Relaxed structures: BN

One point defect at a time was put into BN: B vacancy (site 2 of 2); N vacancy (site 2 of 2); F interstitial. The perfect cell has 36 atoms. Its lattice was held, and the atoms relaxed.

A neutral N vacancy (site 2 of 2) in BN (P-6m2), 36-atom cell, spin-polarized, relaxed in rev-vdW-DF2 (VASP):
{"group": "R3m", "cell": {"a": 7.532, "c": 19.433}, "sites": [["B", "9b", 0.1051, 0.2102, 0.2778], ["B", "9b", 0.1107, 0.2214, 0.9444], ["B", "9b", 0.1108, 0.5554, 0.2778], ["B", "9b", 0.2221, 0.111, 0.1106], ["B", "9b", 0.2222, 0.4444, 0.4448], ["B", "9b", 0.2222, 0.4444, 0.1113], ["N", "3a", 0, 0, 0.6112], ["N", "3a", 0, 0, 0.9443], ["N", "9b", 0.111, 0.5555, 0.7768], ["N", "9b", 0.1111, 0.5555, 0.112], ["N", "9b", 0.1111, 0.5555, 0.4445], ["N", "18c", 0.005, 0.3371, 0.9445]]}

A neutral F interstitial in BN (P-6m2), 36-atom cell, spin-polarized, relaxed in rev-vdW-DF2 (VASP):
{"group": "R3m", "cell": {"a": 7.532, "c": 19.433}, "sites": [["B", "3a", 0, 0, 0.3333], ["B", "3a", 0, 0, 0.6631], ["B", "3a", 0, 0, 0.9925], ["B", "9b", 0.2222, 0.4444, 0.504], ["B", "9b", 0.2222, 0.4444, 0.1749], ["B", "9b", 0.2222, 0.1111, 0.1681], ["B", "18c", 0.0006, 0.335, 0.657], ["F", "3a", 0, 0, 0.408], ["N", "9b", 0.1093, 0.5546, 0.1785], ["N", "9b", 0.1103, 0.5552, 0.8345], ["N", "9b", 0.1111, 0.2221, 0.8345], ["N", "9b", 0.2199, 0.4397, 0.9834], ["N", "9b", 0.2218, 0.1109, 0.9925], ["N", "9b", 0.2219, 0.4438, 0.3277]]}
